Tetragonal Na2Mn2AsSb from first principles

The starting structure is that of NaMnAs (P4/nmm), with 1/2 of the As replaced by Sb in one ordered arrangement.

Method
Structure relaxed by PBEsol in the program VASP. Also run on that structure: the hybrid HSEsol (VASP).

Computing times, on virtual CPUs of a shared server
Method | k-points | One run
PBEsol (VASP) | 6×6×2 | 3 min on 4 CPUs
LAK (VASP) | 6×6×2 | 18 min on 8 CPUs
HSEsol (VASP) | 3×3×1 | 5 min on 12 CPUs
One run is the wall time to compute the 12-atom cell from scratch, at fixed geometry with those k-points, plus any analysis of its bands, orbitals and charges, which differs between methods.

The HSEsol k-mesh misses a band edge, which was reached by a step of 0.41 eV along the PBEsol bands. Spin-orbit coupling is left out of the properties listed below, though the crystal holds Sb. The formation energy's elemental references include antiferromagnetic fcc Mn. Bulk Na2Mn2AsSb was computed with one antiparallel order, which can lower its symmetry. At its relaxed geometry under PBEsol, the parallel order ends about 365 meV per magnetic atom higher, and no other order was tried.

Structure
The crystal is tetragonal (P4mm). Its 12-atom cell in JSON:
{"lattice_angstrom": [[-4.1619, 0.0, 0.0], [0.0, -4.1619, 0.0], [0.0, 0.0, 14.4849]], "species": ["Na", "Na", "Na", "Na", "Mn", "Mn", "Mn", "Mn", "As", "As", "Sb", "Sb"], "fractional": [[0.5, 0.5, 0.3186], [0.0, 0.0, 0.1717], [0.5, 0.5, 0.8186], [0.0, 0.0, 0.6717], [0.5, 0.0, 0.007], [0.0, 0.5, 0.007], [0.5, 0.0, 0.507], [0.0, 0.5, 0.507], [0.5, 0.5, 0.1029], [0.5, 0.5, 0.6029], [0.0, 0.0, 0.3928], [0.0, 0.0, 0.8928]]}

Properties
Property | PBEsol | HSEsol
Band gap (eV) | 0.18 | 1.36
Formation energy (eV/atom) | −0.258 | n/a
Volume per atom (Å³) | 20.91 | n/a

Stability
At 0 K, the machine-learned potential PET-OMat-S finds it unstable, with imaginary vibration in a supercell of 48 atoms (down to 37i cm⁻¹).